Relaxed structures: GeSi3

In GeSi3, a fraction x of the Ge atoms was replaced by C. Every composition used one cell of 8 atoms with 2 of these sites, and the atoms and the lattice relaxed.

GeSi3 (C2/m), relaxed in LDA (VASP):
{"group": "C2/m", "cell": {"a": 12.825, "b": 3.869, "c": 6.694, "beta": 100.0}, "sites": [["Ge", "4i", 0.0319, 0.5, 0.3393], ["Si", "4i", 0.0329, 0, 0.8488], ["Si", "4i", 0.2185, 0, 0.9077], ["Si", "4i", 0.2213, 0.5, 0.4058]]}

GeCSi6 (Cm), relaxed in r2SCAN (VASP):
{"group": "Cm", "cell": {"a": 12.216, "b": 3.659, "c": 6.418, "beta": 100.13}, "sites": [["C", "2a", 0.4678, 0, 0.6621], ["Ge", "2a", 0.0273, 0.5, 0.3793], ["Si", "2a", 0.0193, 0, 0.8069], ["Si", "2a", 0.214, 0, 0.8859], ["Si", "2a", 0.2261, 0.5, 0.4214], ["Si", "2a", 0.2717, 0.5, 0.0904], ["Si", "2a", 0.3085, 0, 0.6024], ["Si", "2a", 0.4652, 0.5, 0.1516]]}

GeCSi6 (Cm), relaxed in PBEsol (GPAW):
{"group": "Cm", "cell": {"a": 12.225, "b": 3.651, "c": 6.415, "beta": 100.18}, "sites": [["C", "2a", 0.4686, 0, 0.6635], ["Ge", "2a", 0.0272, 0.5, 0.3812], ["Si", "2a", 0.0187, 0, 0.8045], ["Si", "2a", 0.2134, 0, 0.8842], ["Si", "2a", 0.226, 0.5, 0.4225], ["Si", "2a", 0.2713, 0.5, 0.0908], ["Si", "2a", 0.3097, 0, 0.6035], ["Si", "2a", 0.4652, 0.5, 0.1499]]}

GeCSi6 (Cm), relaxed in LDA (VASP):
{"group": "Cm", "cell": {"a": 12.165, "b": 3.631, "c": 6.385, "beta": 100.18}, "sites": [["C", "2a", 0.4685, 0, 0.6636], ["Ge", "2a", 0.0273, 0.5, 0.381], ["Si", "2a", 0.0187, 0, 0.8044], ["Si", "2a", 0.2133, 0, 0.8842], ["Si", "2a", 0.2261, 0.5, 0.4224], ["Si", "2a", 0.2712, 0.5, 0.0908], ["Si", "2a", 0.3098, 0, 0.6037], ["Si", "2a", 0.4651, 0.5, 0.1499]]}

CSi3 (C2/m), relaxed in PBEsol (GPAW):
{"group": "C2/m", "cell": {"a": 11.641, "b": 3.381, "c": 6.142, "beta": 100.45}, "sites": [["C", "4i", 0.0246, 0.5, 0.3876], ["Si", "4i", 0.0208, 0, 0.7961], ["Si", "4i", 0.1915, 0.5, 0.4189], ["Si", "4i", 0.2242, 0, 0.8814]]}

CSi3 (C2/m), relaxed in LDA (VASP):
{"group": "C2/m", "cell": {"a": 11.569, "b": 3.363, "c": 6.126, "beta": 100.41}, "sites": [["C", "4i", 0.0248, 0.5, 0.3881], ["Si", "4i", 0.0207, 0, 0.7952], ["Si", "4i", 0.1916, 0.5, 0.4184], ["Si", "4i", 0.2243, 0, 0.8817]]}
